Relaxed structures: RbRhS2

In RbRhS2, every Rh atom was replaced by V, Co, In or Bi. Each began in the structure of RbRhS2, and the atoms and the lattice relaxed within its symmetry.

RbRhS2 (R-3m), relaxed in r2SCANh (VASP):
{"group": "R-3m", "cell": {"a": 3.688, "c": 21.321}, "sites": [["Rb", "3a", 0, 0, 0], ["Rh", "3b", 0, 0, 0.5], ["S", "6c", 0, 0, 0.22]]}

RbRhS2 (R-3m), relaxed in WC (SIESTA):
{"group": "R-3m", "cell": {"a": 3.709, "c": 20.736}, "sites": [["Rb", "3a", 0, 0, 0], ["Rh", "3b", 0, 0, 0.5], ["S", "6c", 0, 0, 0.22]]}

RbInS2 (R-3m), relaxed in PBEsol (VASP):
{"group": "R-3m", "cell": {"a": 3.906, "c": 22.527}, "sites": [["In", "3b", 0, 0, 0.5], ["Rb", "3a", 0, 0, 0], ["S", "6c", 0, 0, 0.2292]]}

RbInS2 (R-3m), relaxed in r2SCANh (VASP):
{"group": "R-3m", "cell": {"a": 3.914, "c": 22.818}, "sites": [["In", "3b", 0, 0, 0.5], ["Rb", "3a", 0, 0, 0], ["S", "6c", 0, 0, 0.2286]]}

RbInS2 (R-3m), relaxed in WC (SIESTA):
{"group": "R-3m", "cell": {"a": 3.933, "c": 22.517}, "sites": [["In", "3b", 0, 0, 0.5], ["Rb", "3a", 0, 0, 0], ["S", "6c", 0, 0, 0.2296]]}

RbBiS2 (R-3m), relaxed in PBEsol (VASP):
{"group": "R-3m", "cell": {"a": 4.12, "c": 22.878}, "sites": [["Bi", "3b", 0, 0, 0.5], ["Rb", "3a", 0, 0, 0], ["S", "6c", 0, 0, 0.2345]]}

RbInS2 (R-3m), held on the lattice of RbRhS2, relaxed in PBEsol (VASP):
{"group": "R-3m", "cell": {"a": 3.697, "c": 20.675}, "sites": [["In", "3b", 0, 0, 0.5], ["Rb", "3a", 0, 0, 0], ["S", "6c", 0, 0, 0.2336]]}
